Relaxed structures: InAl3As4

One point defect at a time was put into InAl3As4: Al vacancy (site 1 of 3); Li interstitial. The perfect cell has 32 atoms. Its lattice was held, and the atoms relaxed.

InAl3As4 (I212121), relaxed in r2SCAN+D3(BJ)-ATM:
{"group": "I2_12_12_1", "cell": {"a": 5.759, "b": 5.762, "c": 23.015}, "sites": [["Al", "4c", 0, 0.25, 0.1909], ["Al", "4c", 0, 0.25, 0.4353], ["Al", "4c", 0, 0.25, 0.6884], ["As", "4a", 0.2441, 0, 0.75], ["As", "4b", 0.25, 0.0251, 0.5], ["As", "8d", 0.2352, 0.4908, 0.3702], ["In", "4c", 0, 0.25, 0.9354]]}

A neutral Al vacancy (site 1 of 3) in InAl3As4 (I212121), 32-atom cell, relaxed in r2SCAN:
31
Lattice="5.7822 5.7797 0 5.7822 -5.7797 0 -2.8911 2.8898 -11.5517" pbc="T T T"
Al 2.891 -1.445 -10.184
Al 2.891 4.335 -10.184
Al 0 1.445 -10.126
Al 5.782 1.445 -10.127
As 4.381 -0.085 -8.762
As 1.397 2.971 -8.772
As 7.184 2.975 -8.762
As 4.385 5.698 -8.772
Al 5.764 -1.475 -7.239
In 2.837 1.402 -7.218
In 8.727 1.488 -7.218
Al 5.8 4.365 -7.239
As 7.094 0.009 -5.787
As 4.471 2.881 -5.787
As 4.607 -2.989 -5.683
As 1.175 0.099 -5.683
In 2.891 -1.445 -4.352
Al 5.782 1.445 -4.283
In 2.891 4.335 -4.287
As 7.108 -3 -2.825
As 4.375 0.08 -2.79
As 10.238 0.11 -2.825
As 7.189 2.81 -2.79
Al 5.781 -1.457 -1.449
Al 8.714 1.434 -1.412
Al 2.85 1.456 -1.412
Al 5.783 4.347 -1.449
As 4.336 -2.856 -0.002
As 1.446 -0.033 -0.002
As 7.237 -0.028 -0.01
As 4.327 2.918 -0.01

A neutral Al vacancy (site 1 of 3) in InAl3As4 (I212121), 32-atom cell, relaxed in PBEsol:
31
Lattice="5.7722 5.7729 0 5.7722 -5.7729 0 -2.8861 2.8864 -11.5363" pbc="T T T"
Al 2.886 -1.443 -10.158
Al 2.886 4.33 -10.205
Al 0 1.443 -10.112
Al 5.772 1.443 -10.096
As 1.403 2.969 -8.762
As 4.369 5.69 -8.762
As 4.373 -0.09 -8.718
As 7.171 2.976 -8.718
Al 5.758 -1.497 -7.2
In 2.817 1.395 -7.185
In 8.728 1.491 -7.185
Al 5.786 4.383 -7.2
As 7.103 -0.005 -5.759
As 4.441 2.891 -5.759
As 4.666 -3.058 -5.612
As 1.106 0.171 -5.612
In 2.886 -1.443 -4.4
Al 5.772 1.443 -4.275
In 2.886 4.33 -4.194
As 1.229 2.683 -2.906
As 4.543 5.976 -2.906
As 4.356 0.067 -2.798
As 7.189 2.82 -2.798
Al 5.783 -1.48 -1.475
Al 5.762 4.366 -1.475
Al 8.727 1.425 -1.438
Al 2.818 1.462 -1.438
As 4.333 -2.855 -0.003
As 1.439 -0.032 -0.003
As 7.24 -0.039 -0.039
As 4.304 2.925 -0.039

A neutral Al vacancy (site 1 of 3) in InAl3As4 (I212121), 32-atom cell, relaxed in r2SCAN+D3(BJ)-ATM:
31
Lattice="5.762 5.759 0 5.762 -5.759 0 -2.881 2.8795 -11.5075" pbc="T T T"
Al 2.881 4.319 -10.159
Al 2.881 -1.44 -10.139
Al 0 1.44 -10.086
Al 5.762 1.44 -10.084
As 4.367 -0.086 -8.72
As 1.395 2.962 -8.741
As 7.157 2.966 -8.72
As 4.367 5.676 -8.741
Al 5.749 -1.474 -7.204
In 2.823 1.397 -7.183
In 8.701 1.482 -7.183
Al 5.775 4.354 -7.204
As 7.075 0.005 -5.757
As 4.449 2.874 -5.757
As 4.613 -2.997 -5.645
As 1.149 0.118 -5.645
In 2.881 -1.44 -4.353
Al 5.762 1.44 -4.266
In 2.881 4.319 -4.24
As 7.051 -3.021 -2.837
As 4.356 0.077 -2.782
As 10.235 0.141 -2.837
As 7.168 2.803 -2.782
Al 5.762 -1.46 -1.451
Al 5.762 4.339 -1.451
Al 8.694 1.429 -1.414
Al 2.831 1.45 -1.414
As 4.323 -2.846 0
As 1.439 -0.033 0
As 7.218 -0.032 -0.022
As 4.306 2.911 -0.022

A neutral Li interstitial in InAl3As4 (I212121), 32-atom cell, relaxed in r2SCAN:
33
Lattice="5.7822 5.7797 0 5.7822 -5.7797 0 -2.8911 2.8898 -11.5517" pbc="T T T"
Al 2.891 -1.445 -10.228
Al 2.891 4.335 -10.217
Al 0 1.445 -10.145
Al 5.782 1.445 -10.138
As 4.386 -0.082 -8.774
As 1.39 2.984 -8.813
As 7.178 2.972 -8.774
As 4.392 5.685 -8.813
Al 5.833 -1.449 -7.281
In 8.672 1.355 -7.268
In 2.892 1.535 -7.268
Al 5.731 4.339 -7.281
Li 2.891 -1.445 -7.2
As 4.478 -2.89 -5.786
As 1.304 0 -5.786
As 7.074 -0.017 -5.755
As 4.491 2.907 -5.755
Al 0 1.445 -4.265
Al 5.782 1.445 -4.275
In 2.891 4.335 -4.262
In 2.891 -1.445 -4.19
As 7.173 -2.98 -2.777
As 4.408 0.104 -2.753
As 10.174 0.091 -2.777
As 7.157 2.786 -2.753
Al 5.791 -1.45 -1.419
Al 8.679 1.44 -1.359
Al 2.885 1.45 -1.359
Al 5.773 4.34 -1.419
As 4.335 -2.851 -0.009
As 1.447 -0.039 -0.009
As 7.236 -0.041 -0.002
As 4.328 2.931 -0.002

A neutral Li interstitial in InAl3As4 (I212121), 32-atom cell, relaxed in PBEsol:
33
Lattice="5.7722 5.7729 0 5.7722 -5.7729 0 -2.8861 2.8864 -11.5363" pbc="T T T"
Al 2.886 -1.443 -10.215
Al 2.886 4.33 -10.209
Al 0 1.443 -10.126
Al 5.772 1.443 -10.122
As 4.379 -0.082 -8.761
As 1.392 2.98 -8.801
As 7.166 2.969 -8.761
As 4.38 5.679 -8.801
Al 5.824 -1.45 -7.27
In 8.658 1.358 -7.26
In 2.887 1.529 -7.26
Al 5.721 4.336 -7.27
Li 2.886 -1.443 -7.183
As 4.47 -2.891 -5.776
As 1.302 0.005 -5.776
As 7.067 -0.015 -5.747
As 4.478 2.902 -5.747
Al 0 1.443 -4.255
Al 5.772 1.443 -4.27
In 2.886 4.33 -4.259
In 2.886 -1.443 -4.19
As 7.165 -2.975 -2.775
As 4.397 0.103 -2.751
As 10.151 0.089 -2.775
As 7.148 2.783 -2.751
Al 5.781 -1.449 -1.423
Al 2.88 1.447 -1.353
Al 8.665 1.439 -1.353
Al 5.764 4.335 -1.423
As 4.328 -2.845 -0.007
As 1.444 -0.042 -0.007
As 7.223 -0.043 -0.003
As 4.321 2.93 -0.003

A neutral Li interstitial in InAl3As4 (I212121), 32-atom cell, relaxed in r2SCAN+D3(BJ)-ATM:
33
Lattice="5.762 5.759 0 5.762 -5.759 0 -2.881 2.8795 -11.5075" pbc="T T T"
Al 2.881 -1.44 -10.189
Al 2.881 4.319 -10.182
Al 0 1.44 -10.105
Al 5.762 1.44 -10.098
As 1.386 2.975 -8.781
As 4.376 5.663 -8.781
As 4.371 -0.082 -8.74
As 7.153 2.962 -8.74
Al 5.814 -1.445 -7.253
Al 5.71 4.324 -7.253
Li 2.881 -1.44 -7.17
In 8.642 1.349 -7.241
In 2.882 1.531 -7.241
As 4.464 -2.882 -5.765
As 1.298 0.003 -5.765
As 7.048 -0.017 -5.732
As 4.476 2.896 -5.732
Al 5.762 1.44 -4.257
In 2.881 -1.44 -4.177
Al 0 1.44 -4.249
In 2.881 4.319 -4.244
As 7.147 -2.971 -2.766
As 10.139 0.091 -2.766
As 4.392 0.103 -2.741
As 7.132 2.777 -2.741
Al 5.771 -1.445 -1.415
Al 2.875 1.445 -1.353
Al 8.649 1.435 -1.353
Al 5.753 4.325 -1.415
As 4.32 -2.841 -0.007
As 1.442 -0.039 -0.007
As 7.211 -0.042 -0.002
As 4.313 2.921 -0.002
